Ga7BIn4P8As4 (Fmm2)

This crystal was derived from Ga2AlP2As (Pmm2; itself made from GaP by substitution) by replacing Al by In, then replacing 12.5% of the Ga by B in an ordered pattern.

Structure relaxed by r2SCAN in the program VASP. Also run on that structure: the hybrid HSE06 (VASP). Relaxed separately: PBEsol (VASP).

Computing times, on virtual CPUs of a shared Intel Xeon server
Method | k-points | One run
r2SCAN (VASP) | 6×6×6 | 6.3 min on 16 CPUs
PBEsol (VASP) | 6×6×6 | 3.1 min on 16 CPUs
HSE06 (VASP) | 3×3×3 | 56 min on 16 CPUs
One run is the wall time to compute the 24-atom cell from scratch, at fixed geometry with those k-points, plus any analysis of its bands, orbitals and charges, which differs between methods.

The formation energy's elemental references include orthorhombic P.

The crystal is orthorhombic, Fmm2 (No. 42), with a = 7.882 Å, b = 7.886 Å, c = 33.845 Å. Its sites are In 8b (1/4, 1/4, 0.0031), 4a (0, 0, 0.2452), 4a (0, 0, 0.7489); P 8c (0, 0.257, 0.2005), 8c (0, 0.252, 0.3779), 8d (0.245, 0, 0.4566), 8c (0, 0.220, 0.0496); B 4a (0, 0, 0.0822); Ga 4a (0, 0, 0.5831), 8b (1/4, 1/4, 0.1614), 8b (1/4, 1/4, 0.3384), 4a (0, 0, 0.4164), 4a (0, 0, 0.9186); As 8d (0.225, 0, 0.1189), 8d (0.245, 0, 0.2964).

Property | Method and value
Band gap (eV) | r2SCAN gives 1.03, HSE06 gives 1.47, PBEsol gives 0.64
Formation energy (eV/atom) | r2SCAN gives −0.363, PBEsol gives −0.235
Volume per atom (Å³) | r2SCAN gives 21.91, PBEsol gives 21.74
Harmonic-mean electron mass (m_e) | r2SCAN gives 0.147, PBEsol gives 0.098

In r2SCAN the gap is direct in this ordered cell; the valence edge is mainly P p and As p; the conduction edge is mainly Ga s and P s.

At 0 K, the machine-learned potential PET-OMat-S finds no imaginary vibration at the zone centre. Its r2SCAN energy of mixing from Ga2InP2As and B2InP2As in the Pmm2 structure is +18 meV/atom.